Relaxed structures: Mg3ZnS4

Films of Mg3ZnS4 with (11-20) faces were cut to different thicknesses. Each has the bulk's composition, and bare surfaces. Indices refer to the conventional cell of the ordered crystal (R-3m). On the cubic axes of the simpler crystal in which Mg and Zn aren't told apart, (11-20) is of the type {110}. The in-plane lattice was held at the bulk's, and all atoms relaxed.

The (11-20) surface of Mg3ZnS4 (R-3m), 3.6 Å film, relaxed in PBEsol (VASP):
16
Lattice="12.0427 0.0001 0 -1.0978 6.2013 0 0 0 14.8181" pbc="T T F"
S 7.29 1.541 6.327
S 1.126 1.599 6.282
S 9.819 4.602 6.282
S 3.655 4.66 6.327
Mg 2.94 0.02 7.089
Mg 5.472 3.101 7.086
Mg 8.004 6.181 7.089
Zn -0.549 3.101 7.296
Zn 0 0 7.522
Mg 6.021 0 7.732
Mg 2.392 3.121 7.729
Mg 8.553 3.08 7.729
S 10.368 1.501 8.536
S 4.204 1.56 8.491
S 6.741 4.642 8.491
S 0.577 4.7 8.536

The (11-20) surface of Mg3ZnS4 (R-3m), 5.5 Å film, relaxed in PBEsol (VASP):
24
Lattice="12.0427 0.0001 0 -1.0978 6.2013 0 0 0 16.6361" pbc="T T F"
S 10.518 0.912 6.51
S 7.106 2.296 6.458
S 3.839 3.905 6.458
S 0.427 5.289 6.51
Mg 2.711 1.623 6.627
Mg 8.234 4.578 6.627
Mg 6.021 0 6.671
Zn -0.549 3.101 6.727
Zn 0 0 8.318
S 4.317 0.763 8.318
Mg 8.807 1.587 8.318
S 1.099 2.264 8.318
Mg 5.472 3.101 8.318
S 9.846 3.937 8.318
Mg 2.138 4.614 8.318
S 6.628 5.439 8.318
Zn -0.549 3.101 9.909
Mg 6.021 0 9.965
Mg 2.711 1.623 10.009
Mg 8.234 4.578 10.009
S 10.518 0.912 10.126
S 0.427 5.289 10.126
S 7.106 2.296 10.178
S 3.839 3.905 10.178

The (11-20) surface of Mg3ZnS4 (R-3m), 7.3 Å film, relaxed in PBEsol (VASP):
32
Lattice="12.0427 0.0001 0 -1.0978 6.2013 0 0 0 18.4542" pbc="T T F"
S 10.373 0.99 6.273
S 0.572 5.211 6.273
S 7.103 2.312 6.401
S 3.842 3.89 6.401
Mg 2.776 1.599 6.712
Mg 8.169 4.602 6.712
Mg 6.021 0 6.785
Zn -0.549 3.101 6.976
Zn 0 0 7.447
Mg 8.82 1.634 8.098
Mg 5.472 3.101 8.098
Mg 2.125 4.567 8.098
S 1.075 2.104 8.302
S 9.87 4.097 8.302
S 4.342 0.739 8.365
S 6.603 5.462 8.365
S 7.152 2.361 10.089
S 3.793 3.84 10.089
S 10.419 0.996 10.153
S 0.526 5.205 10.153
Mg 6.021 0 10.356
Mg 2.674 1.466 10.356
Mg 8.271 4.735 10.356
Zn -0.549 3.101 11.007
Zn 0 0 11.479
Mg 8.717 1.501 11.742
Mg 5.472 3.101 11.669
Mg 2.227 4.7 11.742
S 4.391 0.789 12.053
S 6.554 5.412 12.053
S 1.121 2.11 12.181
S 9.824 4.091 12.181

The (11-20) surface of Mg3ZnS4 (R-3m), 9.1 Å film, relaxed in PBEsol (VASP):
40
Lattice="12.0427 0.0001 0 -1.0978 6.2013 0 0 0 20.2723" pbc="T T F"
S 10.362 1.077 6.232
S 0.583 5.125 6.232
S 7.067 2.28 6.439
S 3.878 3.921 6.439
Mg 6.021 0 6.744
Mg 2.832 1.73 6.684
Mg 8.113 4.471 6.684
Zn -0.549 3.101 6.759
Zn 0 0 7.328
Mg 8.819 1.645 8.207
S 1.033 2.049 8.236
S 9.912 4.153 8.236
Mg 2.126 4.557 8.207
S 4.32 0.73 8.322
Mg 5.472 3.101 8.268
S 6.625 5.472 8.322
Mg 6.021 0 10.136
S 10.324 1.098 10.136
Mg 2.577 1.375 10.136
S 7.109 2.384 10.136
Zn -0.549 3.101 10.136
S 3.836 3.817 10.136
Mg 8.368 4.826 10.136
S 0.621 5.103 10.136
S 4.32 0.73 11.95
S 1.033 2.049 12.036
Mg 5.472 3.101 12.004
S 9.912 4.153 12.036
S 6.625 5.472 11.95
Mg 8.819 1.645 12.065
Mg 2.126 4.557 12.065
Zn 0 0 12.945
Mg 6.021 0 13.528
Zn -0.549 3.101 13.513
Mg 2.832 1.73 13.588
Mg 8.113 4.471 13.588
S 7.067 2.28 13.834
S 3.878 3.921 13.834
S 10.362 1.077 14.04
S 0.583 5.125 14.04
